Monoclinic Mn2Cd3Ga7 from first principles

The starting structure is that of Mg3Co2Ga7 (C2/c), with Co replaced by Mn, and Mg replaced by Cd.

VASP relaxed the atoms and the lattice in PBE, with PBE PAW potentials (Mn_pv, Ga_d, Cd), a 520 eV cutoff, Gaussian smearing of 0.1 eV and 4×4×3 k-points along the computed cell's own vectors. The spins are collinear and spin–orbit coupling is left out, so no moment has an orbital part. An atom's moment is the part within a sphere round it, so the atoms' moments needn't add up to the cell's. In a test, such moments on V to Ni lay typically 0.2 to 0.4 μB from measured ordered moments. In a test, a search of spin orders like the one below ended with antiparallel spins for three in four known antiferromagnets, and with parallel ones for seven in eight ferromagnets.

Computing times, on virtual CPUs of a shared Intel Xeon server
Method | k-points | Work | Runs | Total CPU time
PBE (VASP) | 4×4×3 | 1 cell of 24 atoms, relaxed | 8 | 11 h
A total includes any relaxation, mostly from another method's geometry, and further runs for band edges, spin states, other properties or references, whose cells and meshes can differ.

The atoms moved far, or the cell changed much in shape, as it relaxed. So its bonds may not be those of the starting structure. The PBE formation energy is against the pure elements, each relaxed by the same method, and has no fitted corrections. In a test on known compounds, such values lay typically 0.05 eV per atom from measured enthalpies, and over 0.18 in one case of ten. It doesn't show whether the crystal is stable against other compounds.

The crystal is monoclinic (C2/m). Its 24-atom cell in JSON:
{"lattice_angstrom": [[4.7013, -4.9479, -0.0037], [4.7013, 4.9479, -0.0037], [-0.6425, 0.0, 9.9164]], "species": ["Mn", "Mn", "Mn", "Mn", "Ga", "Ga", "Ga", "Ga", "Ga", "Ga", "Ga", "Ga", "Ga", "Ga", "Ga", "Ga", "Ga", "Ga", "Cd", "Cd", "Cd", "Cd", "Cd", "Cd"], "fractional": [[0.9908, 0.4908, 0.366], [0.5092, 0.0092, 0.134], [0.0092, 0.5092, 0.634], [0.4908, 0.9908, 0.866], [0.25, 0.75, 0.75], [0.3151, 0.5089, 0.5023], [0.0177, 0.5177, 0.8827], [0.5177, 0.0177, 0.3827], [0.5089, 0.3151, 0.0023], [0.1849, 0.9911, 0.9977], [0.0089, 0.8151, 0.5023], [0.4823, 0.9823, 0.6173], [0.9823, 0.4823, 0.1173], [0.9911, 0.1849, 0.4977], [0.8151, 0.0089, 0.0023], [0.6849, 0.4911, 0.4977], [0.4911, 0.6849, 0.9977], [0.75, 0.25, 0.25], [0.25, 0.25, 0.75], [0.75, 0.25, 0.75], [0.75, 0.75, 0.75], [0.25, 0.75, 0.25], [0.25, 0.25, 0.25], [0.75, 0.75, 0.25]]}

Spin moments in μB, in the same order of atoms:
PBE: 1.53 −1.53 1.53 −1.53 0.00 −0.04 −0.04 0.04 0.04 0.04 −0.04 0.04 −0.04 −0.04 0.04 −0.04 0.04 0.00 0.00 0.00 0.00 0.00 0.00 0.00

Property | Method and value
Net spin moment of the 24-atom cell | PBE gives 0.00 μB
Formation energy | PBE gives −0.023 eV/atom
Volume | PBE gives 19.22 Å³ per atom

In PBE the state given has antiparallel spins that cancel, and no gap or one of under 0.1 eV. Its spins started with sizes of 4 μB on Mn. The crystal was first relaxed from a start with parallel spins, and two other patterns of signs were then tried at that geometry. The lower lay 8 meV per atom of Mn below the first state, so it was relaxed in its turn and is the one given. The first had parallel spins, with a net moment of 3.45 μB for this cell. So small a difference leaves the true order open. The relaxation kept the symmetry of the atoms and their starting spins. Any distortions of under 0.02 Å were then averaged out. The crystal started in the space group C2/c and ended in C2/m. That change may belong to this one state at 0 K, and need not be seen in a sample.